Relaxed structures: PbBiFeTiO6

Biaxial strain was applied to PbBiFeTiO6 in the (001) plane. Positive strain is tensile. Indices refer to the conventional cell of the ordered crystal (Imm2). On the tetragonal axes of the simpler crystal in which Ti and Fe aren't told apart, (001) is of the type {001}. The atoms and the rest of the lattice relaxed, so that the only stress is the imposed one.

PbBiFeTiO6 (Imm2), spin-polarized, unstable to distortion according to a learned potential, relaxed in r2SCAN (VASP):
{"group": "Imm2", "cell": {"a": 5.386, "b": 5.397, "c": 9.17}, "sites": [["Bi", "2a", 0, 0, 0.4766], ["Fe", "2b", 0, 0.5, 0.2656], ["O", "2b", 0, 0.5, 0.0672], ["O", "2b", 0, 0.5, 0.5908], ["O", "8e", 0.2447, 0.2448, 0.3349], ["Pb", "2a", 0, 0, 0.0088], ["Ti", "2b", 0, 0.5, 0.7817]]}

PbBiFeTiO6 (Imm2), spin-polarized, unstable to distortion according to a learned potential, relaxed in PBEsol (VASP):
{"group": "Imm2", "cell": {"a": 5.349, "b": 5.361, "c": 9.17}, "sites": [["Bi", "2a", 0, 0, 0.4783], ["Fe", "2b", 0, 0.5, 0.2651], ["O", "2b", 0, 0.5, 0.067], ["O", "2b", 0, 0.5, 0.5897], ["O", "8e", 0.2453, 0.2455, 0.3352], ["Pb", "2a", 0, 0, 0.0087], ["Ti", "2b", 0, 0.5, 0.7809]]}

PbBiFeTiO6 (Imm2), +1% biaxial strain in the (001) plane, spin-polarized, relaxed in r2SCAN (VASP):
{"group": "Imm2", "cell": {"a": 5.44, "b": 5.451, "c": 8.995}, "sites": [["Bi", "2a", 0, 0, 0.4773], ["Fe", "2b", 0, 0.5, 0.2671], ["O", "2b", 0, 0.5, 0.0647], ["O", "2b", 0, 0.5, 0.5899], ["O", "8e", 0.244, 0.2443, 0.3343], ["Pb", "2a", 0, 0, 0.0098], ["Ti", "2b", 0, 0.5, 0.7844]]}

PbBiFeTiO6 (Imm2), +1% biaxial strain in the (001) plane, spin-polarized, relaxed in PBEsol (VASP):
{"group": "Imm2", "cell": {"a": 5.403, "b": 5.414, "c": 8.995}, "sites": [["Bi", "2a", 0, 0, 0.4788], ["Fe", "2b", 0, 0.5, 0.2666], ["O", "2b", 0, 0.5, 0.0647], ["O", "2b", 0, 0.5, 0.5887], ["O", "8e", 0.2447, 0.2449, 0.3346], ["Pb", "2a", 0, 0, 0.0098], ["Ti", "2b", 0, 0.5, 0.7835]]}

PbBiFeTiO6 (Imm2), +2% biaxial strain in the (001) plane, spin-polarized, relaxed in r2SCAN (VASP):
{"group": "Imm2", "cell": {"a": 5.494, "b": 5.505, "c": 8.822}, "sites": [["Bi", "2a", 0, 0, 0.4779], ["Fe", "2b", 0, 0.5, 0.2691], ["O", "2b", 0, 0.5, 0.0628], ["O", "2b", 0, 0.5, 0.5884], ["O", "8e", 0.2435, 0.2435, 0.3337], ["Pb", "2a", 0, 0, 0.0108], ["Ti", "2b", 0, 0.5, 0.7868]]}

PbBiFeTiO6 (Imm2), +2% biaxial strain in the (001) plane, spin-polarized, relaxed in PBEsol (VASP):
{"group": "Imm2", "cell": {"a": 5.456, "b": 5.468, "c": 8.821}, "sites": [["Bi", "2a", 0, 0, 0.4795], ["Fe", "2b", 0, 0.5, 0.2686], ["O", "2b", 0, 0.5, 0.0628], ["O", "2b", 0, 0.5, 0.5872], ["O", "8e", 0.2442, 0.2442, 0.3339], ["Pb", "2a", 0, 0, 0.0109], ["Ti", "2b", 0, 0.5, 0.7857]]}

PbBiFeTiO6 (Imm2), +3% biaxial strain in the (001) plane, spin-polarized, relaxed in r2SCAN (VASP):
{"group": "Imm2", "cell": {"a": 5.548, "b": 5.559, "c": 8.65}, "sites": [["Bi", "2a", 0, 0, 0.4785], ["Fe", "2b", 0, 0.5, 0.2719], ["O", "2b", 0, 0.5, 0.0615], ["O", "2b", 0, 0.5, 0.5862], ["O", "8e", 0.2431, 0.2425, 0.3329], ["Pb", "2a", 0, 0, 0.0118], ["Ti", "2b", 0, 0.5, 0.7887]]}

PbBiFeTiO6 (Imm2), +3% biaxial strain in the (001) plane, spin-polarized, relaxed in PBEsol (VASP):
{"group": "Imm2", "cell": {"a": 5.51, "b": 5.522, "c": 8.651}, "sites": [["Bi", "2a", 0, 0, 0.4801], ["Fe", "2b", 0, 0.5, 0.2714], ["O", "2b", 0, 0.5, 0.0616], ["O", "2b", 0, 0.5, 0.585], ["O", "8e", 0.2439, 0.2432, 0.3332], ["Pb", "2a", 0, 0, 0.012], ["Ti", "2b", 0, 0.5, 0.7876]]}

PbBiFeTiO6 (Imm2), +3% biaxial strain in the (001) plane, other dimensions held, spin-polarized, relaxed in r2SCAN (VASP):
{"group": "Imm2", "cell": {"a": 5.548, "b": 5.559, "c": 9.17}, "sites": [["Bi", "2a", 0, 0, 0.4702], ["Fe", "2b", 0, 0.5, 0.2667], ["O", "2b", 0, 0.5, 0.0692], ["O", "2b", 0, 0.5, 0.596], ["O", "8e", 0.244, 0.2428, 0.335], ["Pb", "2a", 0, 0, 0.0031], ["Ti", "2b", 0, 0.5, 0.7851]]}

PbBiFeTiO6 (Imm2), +3% biaxial strain in the (001) plane, other dimensions held, spin-polarized, relaxed in PBEsol (VASP):
{"group": "Imm2", "cell": {"a": 5.51, "b": 5.522, "c": 9.17}, "sites": [["Bi", "2a", 0, 0, 0.4716], ["Fe", "2b", 0, 0.5, 0.2667], ["O", "2b", 0, 0.5, 0.0695], ["O", "2b", 0, 0.5, 0.5948], ["O", "8e", 0.2448, 0.2434, 0.3352], ["Pb", "2a", 0, 0, 0.0029], ["Ti", "2b", 0, 0.5, 0.7841]]}
